Computed properties of TaRh4Al5 (P4/mmm)

The starting structure is a calculated one from the Alexandria database (agm006120717).

Method
We optimised the atoms and lattice with plane-wave r2SCAN in our DFT code, keeping the symmetry. For comparison we relaxed it with PBEsol (our DFT code) and the machine-learned potential MACE-MPA-0.

Computing times, on virtual CPUs of a shared AMD EPYC server
Method | k-points | One run
r2SCAN (our DFT code) | 10×10×2 | 54 s on 1 CPU
r2SCAN (VASP) | 10×10×2 | not given
PBEsol (our DFT code) | 10×10×2 | 30 s on 1 CPU
r2SCAN+SOC (our DFT code) | 10×10×2 | 1.7 min on 1 CPU
HSE06 (our DFT code) | 10×10×2 | 50 s on 4 CPUs
MACE-MPA-0 | n/a | under 1 s on 1 CPU
One run is the wall time to compute the 10-atom cell from scratch, at fixed geometry with those k-points, plus any analysis of its bands, orbitals and charges, which differs between methods.

The density of states is a broadened average over interpolated bands, and can be 20% or more from the value at the Fermi level itself.

Structure
The crystal is tetragonal (P4/mmm). Its primitive cell in POSCAR format:
TaRh4Al5
1.0
2.9529 0 0
0 2.9529 0
0 0 15.896
Al Rh Ta
5 4 1
Direct
0.5 0.5 0.5
0.5 0.5 0.1219
0.5 0.5 0.8781
0.5 0.5 0.3103
0.5 0.5 0.6897
0 0 0.2164
0 0 0.7836
0 0 0.4057
0 0 0.5943
0 0 0

Stability
At 0 K, PBEsol finds no imaginary vibration at the zone centre.

Properties
Property | Method and value
Formation energy (eV/atom) | r2SCAN gives −0.986, PBEsol gives −0.912, MACE-MPA-0 gives −0.924
Volume per atom (Å³) | r2SCAN gives 13.86, PBEsol gives 13.76, MACE-MPA-0 gives 14.13
Bulk modulus (GPa) | PBEsol gives 200, MACE-MPA-0 gives 200
Density of states at E_F (states/eV per atom) | r2SCAN gives 0.29, PBEsol gives 0.32
Shear modulus (GPa) | PBEsol gives 104, MACE-MPA-0 gives 96
Debye temperature from elasticity (K) | PBEsol gives 477, MACE-MPA-0 gives 460
Highest phonon at Γ (cm⁻¹) | PBEsol gives 406, MACE-MPA-0 gives 365

It has no band gap in r2SCAN. It has none in HSE06 either.